Relaxed structures: CdS

Films of CdS with (11-20) faces were cut to different thicknesses. Each has the bulk's composition, and bare surfaces. The in-plane lattice was held at the bulk's, and all atoms relaxed.

The (11-20) surface of CdS (P63mc), 4.2 Å film, relaxed in PBE (VASP):
8
Lattice="6.8359 0 0 0 7.2749 0 0 0 15.0942" pbc="T T F"
S 4.385 1.217 6.336
S 0.967 6.058 6.336
Cd 6.71 0.864 7.162
Cd 3.292 6.41 7.162
Cd 3.292 2.773 7.933
Cd 6.71 4.502 7.933
S 0.967 2.42 8.758
S 4.385 4.855 8.758

The (11-20) surface of CdS (P63mc), 6.3 Å film, relaxed in PBE (VASP):
12
Lattice="6.8359 0 0 0 7.2749 0 0 0 17.1885" pbc="T T F"
S 4.303 1.368 6.37
S 0.885 5.907 6.37
Cd 6.665 0.822 6.86
Cd 3.248 6.453 6.86
S 0.939 2.358 8.594
Cd 3.572 2.439 8.594
Cd 0.154 4.836 8.594
S 4.357 4.917 8.594
Cd 6.665 0.822 10.328
Cd 3.248 6.453 10.328
S 4.303 1.368 10.818
S 0.885 5.907 10.818

The (11-20) surface of CdS (P63mc), 8.4 Å film, relaxed in PBE (VASP):
16
Lattice="6.8359 0 0 0 7.2749 0 0 0 19.2827" pbc="T T F"
S 4.295 1.314 6.334
S 0.877 5.961 6.334
Cd 6.639 0.832 6.97
Cd 3.221 6.443 6.97
Cd 3.508 2.449 8.455
Cd 0.09 4.825 8.455
S 0.912 2.385 8.641
S 4.33 4.89 8.641
S 4.33 1.252 10.641
S 0.912 6.023 10.641
Cd 0.09 1.188 10.828
Cd 3.508 6.087 10.828
Cd 3.221 2.805 12.313
Cd 6.639 4.469 12.313
S 0.877 2.323 12.949
S 4.295 4.952 12.949
